Relaxed structures: Au2SnBi

Films of Au2SnBi were cut with (001) or (100) faces. Each has the bulk's composition, and bare surfaces. Indices refer to the conventional cell of the ordered crystal (Pmmn). On the hexagonal axes of the simpler crystal in which Sn and Bi aren't told apart, (001) is of the type {10-10} and (100) is of the type {11-20}. The in-plane lattice was held at the bulk's, and all atoms relaxed.

Au2SnBi (Pmmn), relaxed in r2SCAN+SOC (our DFT code):
{"group": "Pmmn", "origin": 2, "cell": {"a": 4.434, "b": 5.566, "c": 7.877}, "sites": [["Au", "4e", 0.25, 0.5004, 0.7727], ["Bi", "2b", 0.25, 0.75, 0.4196], ["Sn", "2a", 0.25, 0.25, 0.0857]]}

Au2SnBi (Pmmn), relaxed in WC (SIESTA):
{"group": "Pmmn", "origin": 2, "cell": {"a": 4.424, "b": 5.572, "c": 7.884}, "sites": [["Au", "4e", 0.25, 0.5003, 0.7664], ["Bi", "2b", 0.25, 0.75, 0.4226], ["Sn", "2a", 0.25, 0.25, 0.083]]}

The (001) surface of Au2SnBi (Pmmn), 7.8 Å film, relaxed in r2SCAN (our DFT code):
8
Lattice="4.4025 0 0 0 5.5963 0 0 0 19.6389" pbc="T T F"
Bi 0 2.798 6.672
Au 2.201 1.408 8.002
Au 2.201 4.189 8.002
Sn 0 0 8.927
Sn 2.201 2.798 10.712
Au 0 1.391 11.637
Au 0 4.206 11.637
Bi 2.201 0 12.967

The (001) surface of Au2SnBi (Pmmn), 7.8 Å film, relaxed in PBEsol (our DFT code):
8
Lattice="4.3764 0 0 0 5.54 0 0 0 19.6389" pbc="T T F"
Bi 0 2.77 6.696
Au 2.188 1.39 8.014
Au 2.188 4.15 8.014
Sn 0 0 8.977
Sn 2.188 2.77 10.662
Au 0 1.38 11.624
Au 0 4.16 11.624
Bi 2.188 0 12.943

The (001) surface of Au2SnBi (Pmmn), 7.8 Å film, relaxed in r2SCAN+SOC (our DFT code):
8
Lattice="4.434 0 0 0 5.5661 0 0 0 19.6389" pbc="T T F"
Bi 0 2.783 6.688
Au 2.217 1.397 8.057
Au 2.217 4.169 8.057
Sn 0 0 8.98
Sn 2.217 2.783 10.659
Au 0 1.386 11.582
Au 0 4.18 11.582
Bi 2.217 0 12.951

The (001) surface of Au2SnBi (Pmmn), 7.8 Å film, relaxed in WC (SIESTA):
8
Lattice="4.4241 0 0 0 5.5722 0 0 0 19.6389" pbc="T T F"
Bi 0 2.786 6.657
Au 2.212 1.393 7.981
Au 2.212 4.179 7.981
Sn 0 0 9.009
Sn 2.212 2.786 10.63
Au 0 1.393 11.658
Au 0 4.179 11.658
Bi 2.212 0 12.982

The (100) surface of Au2SnBi (Pmmn), 8.8 Å film, relaxed in r2SCAN+SOC (our DFT code):
16
Lattice="5.5661 0 0 0 7.8771 0 0 0 19.5648" pbc="T T F"
Sn 0 0.592 6.44
Bi 2.783 3.42 6.451
Au 1.403 6.092 6.695
Au 4.163 6.092 6.695
Au 1.39 1.841 8.622
Au 4.176 1.841 8.622
Bi 0 4.463 8.687
Sn 2.783 7.31 8.776
Sn 0 0.567 10.789
Bi 2.783 3.414 10.877
Au 1.393 6.036 10.943
Au 4.173 6.036 10.943
Au 1.38 1.785 12.87
Au 4.186 1.785 12.87
Bi 0 4.457 13.114
Sn 2.783 7.285 13.125

The (100) surface of Au2SnBi (Pmmn), 8.8 Å film, relaxed in WC (SIESTA):
16
Lattice="5.5722 0 0 0 7.8851 0 0 0 19.5648" pbc="T T F"
Sn 0 0.656 6.446
Bi 2.786 3.415 6.508
Au 1.406 6.093 6.612
Au 4.166 6.093 6.612
Au 1.391 1.893 8.655
Au 4.181 1.893 8.655
Bi 0 4.515 8.658
Sn 2.786 7.317 8.763
Sn 0 0.568 10.802
Bi 2.786 3.37 10.907
Au 1.395 5.992 10.91
Au 4.177 5.992 10.91
Au 1.38 1.792 12.953
Au 4.192 1.792 12.953
Bi 0 4.47 13.057
Sn 2.786 7.229 13.119
